Cubic NbRuCoGa from first principles

NbRuCoGa was built from NbRuCoAl (F-43m) by replacing Al by Ga.

Method
VASP relaxed the cell in r2SCAN, with PBE PAW potentials (Co, Ga_d, Nb_sv, Ru_pv), a 450 eV cutoff, Gaussian smearing of 0.1 eV. That geometry also served for the hybrid HSE06 (VASP) and AM05+SOC (VASP). A copy was also relaxed with PBEsol (VASP).

Computing times, on virtual CPUs of a shared Intel Xeon server
Method | k-points | One run
r2SCAN (VASP) | 10×10×10 | not given
PBEsol (VASP) | 10×10×10 | not given
AM05+SOC (VASP) | 10×10×10 | not given
MS-PBEl (VASP) | 10×10×10 | not given
LAK (VASP) | 10×10×10 | not given
HSE06 (VASP) | 8×8×8 | not given
PBEsol+DMFT (w2dynamics) | 18×18×18 | 17 min on 8 CPUs
One run is the wall time to compute the 4-atom cell from scratch, at fixed geometry with those k-points, plus any analysis of its bands, orbitals and charges, which differs between methods. HSE06 (VASP) takes its exact exchange from every second k-point along each axis. DMFT's k-points and times are for primitive cells, which can have fewer atoms, and one run covers its bands and all the iterations of its loop.

r2SCAN tends to overstate a metal's moments. HSE06 tends to make a metal's bands too wide and its moments too large, so a GGA is often nearer to measurement. The density of states is a broadened average over interpolated bands, and can be 20% or more from the value at the Fermi level itself. Bulk NbRuCoGa was computed with parallel spins. At its relaxed geometry under PBEsol, the lower of two antiparallel starts ends within 15 meV per magnetic atom, so the true order is left open. That test may not hold for r2SCAN, which finds much larger moments.

Structure
Cubic, F-43m (No. 216), with a = 6.071 Å
Ga 4b (0, 0, 1/2)
Co 4c (1/4, 1/4, 1/4)
Nb 4a (0, 0, 0)
Ru 4d (1/4, 1/4, 3/4)

Stability
At 0 K, PBEsol finds no imaginary vibration at the zone centre.

Properties
Property | r2SCAN | HSE06 | PBEsol | AM05+SOC
Formation energy (eV/atom) | −0.404 | n/a | −0.354 | n/a
Spin moment per atom (μB) | 0.25 | 0.25 | 0.25 | 0.25
Volume per atom (Å³) | 13.98 | n/a | 13.66 | n/a
Bulk modulus (GPa) | 217 | n/a | 231 | n/a
Density of states at E_F (states/eV per atom) | 0.38 | 0.24 | 0.57 | 0.63
Shear modulus (GPa) | 78 | n/a | 65 | n/a

It has no band gap in r2SCAN, and the states at the Fermi level are mainly Co d, Nb d and Ru d. It has none in HSE06 either. All-electron LDA in the program FLEUR disagrees on the density of states at E_F, giving 0.84 states/eV per atom. Local-orbital LDA in the program SIESTA disagrees on the density of states at E_F, giving 0.81 states/eV per atom. Dynamical mean-field theory (PBEsol+DMFT in w2dynamics; U = 7.3 eV and J = 0.88 eV on Co d; U = 3 eV and J = 0.48 eV on Nb d; U = 4.7 eV and J = 0.62 eV on Ru d) describes the paramagnet at 600 K. Such results depend on U and J. The paramagnet is a metal whose quasiparticles are damped, so its mass enhancement is rough. It has a mass enhancement of 1.9 and no large unscreened d moment.